Crystal record: Sb2AlP2As (P3m1)

This crystal was built from In2AlP2As (P3m1; itself made from InP by substitution) by replacing In by Sb.

Method
We optimised the atoms and lattice with plane-wave PBE in VASP, keeping the symmetry. For comparison we relaxed it with the machine-learned potential MACE-MPA-0.

Computing times, on virtual CPUs of a shared server
Method | k-points | One run
PBE (VASP) | 10×10×4 | 3.2 min on 1 CPU
r2SCAN (VASP) | 10×10×4 | 5.8 min on 2 CPUs
MACE-MPA-0 | n/a | under 1 s on 1 CPU
One run is the wall time to compute the 6-atom cell from scratch, at fixed geometry with those k-points, plus any analysis of its bands, orbitals and charges, which differs between methods.

The cell's proportions changed by 47% as it relaxed. A machine-learned potential finds that this structure, once disturbed, distorts and gains at least 32 meV per atom. The density of states is a broadened average over interpolated bands, and can be 20% or more from the value at the Fermi level itself. The formation energy's elemental references include orthorhombic P.

Structure
The crystal is trigonal (P3m1). Its primitive cell in JSON:
{"lattice_angstrom": [[1.9413, -3.3624, 0.0], [-3.8825, 0.0, 0.0], [0.0, 0.0, -14.0177]], "species": ["Al", "P", "P", "As", "Sb", "Sb"], "fractional": [[0.0, 0.0, 0.0152], [0.0, 0.0, 0.1933], [0.6667, 0.3333, 0.9752], [0.3333, 0.6667, 0.5836], [0.6667, 0.3333, 0.6917], [0.3333, 0.6667, 0.2911]]}

Properties
Formation energy (eV/atom): PBE gives −0.036, MACE-MPA-0 gives −0.078
Volume per atom (Å³): PBE gives 30.50, MACE-MPA-0 gives 29.00
Density of states at E_F (states/eV per atom): PBE gives 0.09
Highest phonon at Γ (cm⁻¹): PBE gives 481, MACE-MPA-0 gives 379

It has no band gap in PBE, and the states at the Fermi level are mainly P p and Sb p.

Stability
At 0 K, PBE finds a vibration that is very soft or unstable.